Tetragonal Ti4FeRh from first principles

Ti4FeRh was built from Ti4CoPd (P4/mmm) by replacing Pd by Rh, then replacing Co by Fe.

We optimised the atoms and lattice with plane-wave r2SCAN in VASP, keeping the symmetry. We then ran the hybrid HSE06 (VASP) on the result. For comparison we relaxed it with PBEsol (GPAW) and the machine-learned potential PET-OMat-S.

Computing times, on virtual CPUs of a shared AMD EPYC server
Method | k-points | One run
r2SCAN (VASP) | 11×11×4 | not given
r2SCAN (GPAW) | 11×11×4 | 3.2 min on 6 CPUs
PBEsol (GPAW) | 11×11×4 | 3 min on 2 CPUs
LAK (VASP) | 11×11×4 | not given
MS-PBEl (VASP) | 11×11×4 | not given
HSE06 (VASP) | 10×10×4 | not given
PET-OMat-S | n/a | under 1 s on 1 CPU
One run is the wall time to compute the 6-atom cell from scratch, at fixed geometry with those k-points, plus any analysis of its bands, orbitals and charges, which differs between methods. HSE06 (VASP) takes its exact exchange from every second k-point along each axis.

The properties listed below are for a state with no moment on Fe. HSE06 tends to make a metal's bands too wide and its moments too large, so a GGA is often nearer to measurement. The density of states is a broadened average over interpolated bands, and can be 20% or more from the value at the Fermi level itself. The k-mesh alone can make changes of about 3% in the density of states, so its trend here is hardly resolved.

Property | r2SCAN | HSE06 | PBEsol | PET-OMat-S
Formation energy (eV/atom) | −0.383 | n/a | −0.447 | −0.425
Volume per atom (Å³) | 14.67 | n/a | 14.31 | 14.80
Bulk modulus (GPa) | n/a | n/a | n/a | 151
Density of states at E_F (states/eV per atom) | 0.75 | 0.49 | 0.82 | n/a

It has no band gap in r2SCAN, and the states at the Fermi level are mainly Ti d. It has none in HSE06 either.

At 0 K, PET-OMat-S finds no imaginary vibration in a supercell of 24 atoms.

The crystal is tetragonal (P4/mmm). Its primitive cell in extended XYZ format, in Å:
6
Lattice="2.1331 0 2.1331 2.1331 0 -2.1331 0 9.6711 0" pbc="T T T"
Ti 0 3.243 0
Ti 0 6.428 0
Ti 2.133 1.444 0
Ti 2.133 8.227 0
Fe 0 0 0
Rh 2.133 4.836 0